Relaxed structures: Ge2Bi2Te5

In Ge2Bi2Te5, one Ge atom in 8 (site 2 of 2) was replaced by Al, In or Sb. All runs used one cell of 36 atoms, in which the atoms and the lattice relaxed.

Al substituting for Ge (site 2 of 2) in Ge2Bi2Te5 (R3m), 1 in 8, spin-polarized, relaxed in r2SCAN+rVV10:
{"group": "R3m", "cell": {"a": 8.507, "c": 54.191}, "sites": [["Al", "3a", 0, 0, 0.4062], ["Bi", "3a", 0, 0, 0.0012], ["Bi", "3a", 0, 0, 0.5898], ["Bi", "9b", 0.0005, 0.5003, 0.5893], ["Bi", "9b", 0.0006, 0.5003, 0.0004], ["Ge", "3a", 0, 0, 0.8054], ["Ge", "9b", 0.0001, 0.5001, 0.8055], ["Ge", "9b", 0.1675, 0.335, 0.7393], ["Te", "3a", 0, 0, 0.0988], ["Te", "3a", 0, 0, 0.2955], ["Te", "3a", 0, 0, 0.4976], ["Te", "3a", 0, 0, 0.7005], ["Te", "3a", 0, 0, 0.8898], ["Te", "9b", 0, 0.5, 0.8901], ["Te", "9b", 0.0006, 0.5003, 0.4977], ["Te", "9b", 0.0034, 0.5017, 0.0976], ["Te", "9b", 0.1673, 0.3347, 0.6294], ["Te", "9b", 0.1708, 0.3416, 0.035]]}

Al substituting for Ge (site 2 of 2) in Ge2Bi2Te5 (R3m), 1 in 8, spin-polarized, relaxed in rVV10:
{"group": "R3m", "cell": {"a": 8.704, "c": 54.754}, "sites": [["Al", "3a", 0, 0, 0.4073], ["Bi", "3a", 0, 0, 0.0008], ["Bi", "3a", 0, 0, 0.5891], ["Bi", "9b", 0.0003, 0.5002, 0.9993], ["Bi", "9b", 0.0005, 0.5003, 0.5883], ["Ge", "3a", 0, 0, 0.8069], ["Ge", "9b", 0.1667, 0.3335, 0.1405], ["Ge", "9b", 0.1679, 0.3357, 0.7394], ["Te", "3a", 0, 0, 0.0993], ["Te", "3a", 0, 0, 0.2948], ["Te", "3a", 0, 0, 0.4997], ["Te", "3a", 0, 0, 0.6995], ["Te", "3a", 0, 0, 0.8888], ["Te", "9b", 0.001, 0.5005, 0.4996], ["Te", "9b", 0.0033, 0.5017, 0.0981], ["Te", "9b", 0.1668, 0.3336, 0.2225], ["Te", "9b", 0.1675, 0.335, 0.6287], ["Te", "9b", 0.1708, 0.3415, 0.034]]}

In substituting for Ge (site 2 of 2) in Ge2Bi2Te5 (R3m), 1 in 8, spin-polarized, relaxed in r2SCAN+rVV10:
{"group": "R3m", "cell": {"a": 8.544, "c": 54.315}, "sites": [["Bi", "3a", 0, 0, 0.5887], ["Bi", "3a", 0, 0, 0.999], ["Bi", "9b", 0.0003, 0.5001, 0.5892], ["Bi", "9b", 0.0003, 0.5001, 0], ["Ge", "3a", 0, 0, 0.8061], ["Ge", "9b", 0.0022, 0.5011, 0.8061], ["Ge", "9b", 0.0032, 0.5016, 0.4071], ["In", "3a", 0, 0, 0.4053], ["Te", "3a", 0, 0, 0.0991], ["Te", "3a", 0, 0, 0.2954], ["Te", "3a", 0, 0, 0.4978], ["Te", "3a", 0, 0, 0.7002], ["Te", "3a", 0, 0, 0.89], ["Te", "9b", 0.0012, 0.5006, 0.2952], ["Te", "9b", 0.0014, 0.5007, 0.8899], ["Te", "9b", 0.1669, 0.3337, 0.0334], ["Te", "9b", 0.1678, 0.3355, 0.8315], ["Te", "9b", 0.1726, 0.3453, 0.4329]]}

In substituting for Ge (site 2 of 2) in Ge2Bi2Te5 (R3m), 1 in 8, spin-polarized, relaxed in rVV10:
{"group": "R3m", "cell": {"a": 8.74, "c": 54.895}, "sites": [["Bi", "3a", 0, 0, 0.5881], ["Bi", "3a", 0, 0, 0.9983], ["Bi", "9b", 0.0003, 0.5001, 0.9991], ["Bi", "9b", 0.0006, 0.5003, 0.5883], ["Ge", "3a", 0, 0, 0.8076], ["Ge", "9b", 0.0022, 0.5011, 0.8077], ["Ge", "9b", 0.0034, 0.5017, 0.4072], ["In", "3a", 0, 0, 0.4056], ["Te", "3a", 0, 0, 0.0995], ["Te", "3a", 0, 0, 0.2947], ["Te", "3a", 0, 0, 0.4998], ["Te", "3a", 0, 0, 0.6993], ["Te", "3a", 0, 0, 0.8889], ["Te", "9b", 0.0005, 0.5003, 0.6991], ["Te", "9b", 0.0012, 0.5006, 0.8891], ["Te", "9b", 0.0013, 0.5006, 0.2946], ["Te", "9b", 0.1677, 0.3354, 0.8334], ["Te", "9b", 0.1731, 0.3463, 0.4334]]}

Sb substituting for Ge (site 2 of 2) in Ge2Bi2Te5 (R3m), 1 in 8, relaxed in r2SCAN+rVV10:
{"group": "R3m", "cell": {"a": 8.558, "c": 54.43}, "sites": [["Bi", "3a", 0, 0, 0.5882], ["Bi", "3a", 0, 0, 0.9976], ["Bi", "9b", 0.1667, 0.3334, 0.3336], ["Bi", "9b", 0.1669, 0.3338, 0.9226], ["Ge", "3a", 0, 0, 0.8069], ["Ge", "9b", 0.0003, 0.5002, 0.8059], ["Ge", "9b", 0.1674, 0.3348, 0.7396], ["Sb", "3a", 0, 0, 0.4062], ["Te", "3a", 0, 0, 0.0988], ["Te", "3a", 0, 0, 0.2961], ["Te", "3a", 0, 0, 0.4977], ["Te", "3a", 0, 0, 0.7005], ["Te", "3a", 0, 0, 0.8905], ["Te", "9b", 0.0027, 0.5014, 0.8902], ["Te", "9b", 0.0032, 0.5016, 0.2956], ["Te", "9b", 0.0053, 0.5026, 0.6999], ["Te", "9b", 0.1676, 0.3352, 0.8312], ["Te", "9b", 0.1728, 0.3456, 0.4331]]}

Sb substituting for Ge (site 2 of 2) in Ge2Bi2Te5 (R3m), 1 in 8, relaxed in rVV10:
{"group": "R3m", "cell": {"a": 8.744, "c": 55.028}, "sites": [["Bi", "3a", 0, 0, 0.5872], ["Bi", "3a", 0, 0, 0.9969], ["Bi", "9b", 0.1668, 0.3336, 0.9218], ["Bi", "9b", 0.1668, 0.3336, 0.3328], ["Ge", "3a", 0, 0, 0.8085], ["Ge", "9b", 0.0001, 0.5001, 0.8075], ["Ge", "9b", 0.1681, 0.3362, 0.7395], ["Sb", "3a", 0, 0, 0.4065], ["Te", "3a", 0, 0, 0.0992], ["Te", "3a", 0, 0, 0.2954], ["Te", "3a", 0, 0, 0.4996], ["Te", "3a", 0, 0, 0.6997], ["Te", "3a", 0, 0, 0.8896], ["Te", "9b", 0.0028, 0.5014, 0.8893], ["Te", "9b", 0.0031, 0.5016, 0.295], ["Te", "9b", 0.0047, 0.5024, 0.6992], ["Te", "9b", 0.1674, 0.3347, 0.8332], ["Te", "9b", 0.1721, 0.3443, 0.4333]]}
